Crystal record: ZrPtSe3Te (Cm)

The starting structure is that of PtSe2 (P-3m1), with 1/4 of the Se replaced by Te and 1/2 of the Pt replaced by Zr in one ordered arrangement.

PBE+D3(BJ): plane-wave DFT (VASP), gave the structure

Computing times, on virtual CPUs of a shared server
Method | k-points | One run
PBE+D3(BJ) (VASP) | 10×7×10 | 7.2 min on 2 CPUs
One run is the wall time to compute the 6-atom cell from scratch, at fixed geometry with those k-points, plus any analysis of its bands, orbitals and charges, which differs between methods.

The density of states is a broadened average over interpolated bands, and can be 20% or more from the value at the Fermi level itself. The k-mesh alone can make changes of about 3% in the density of states, so its trend here is hardly resolved.

The crystal is monoclinic (Cm). Its primitive cell in extended XYZ format, in Å:
6
Lattice="0 3.7095 0 -2.9614 0 5.4917 3.9574 -1.8547 5.8173" pbc="T T T"
Se 0.001 0 9.622
Se 0.704 1.855 1.397
Se -0.356 0 4.572
Zr -1.476 1.855 3.137
Te 1.599 1.855 6.844
Pt 1.035 1.855 11.101

Property | PBE+D3(BJ)
Formation energy (eV/atom) | −0.711
Volume per atom (Å³) | 24.09
Density of states at E_F (states/eV per atom) | 0.26

It has no band gap in PBE+D3(BJ), and the states at the Fermi level are mainly Se p and Pt d.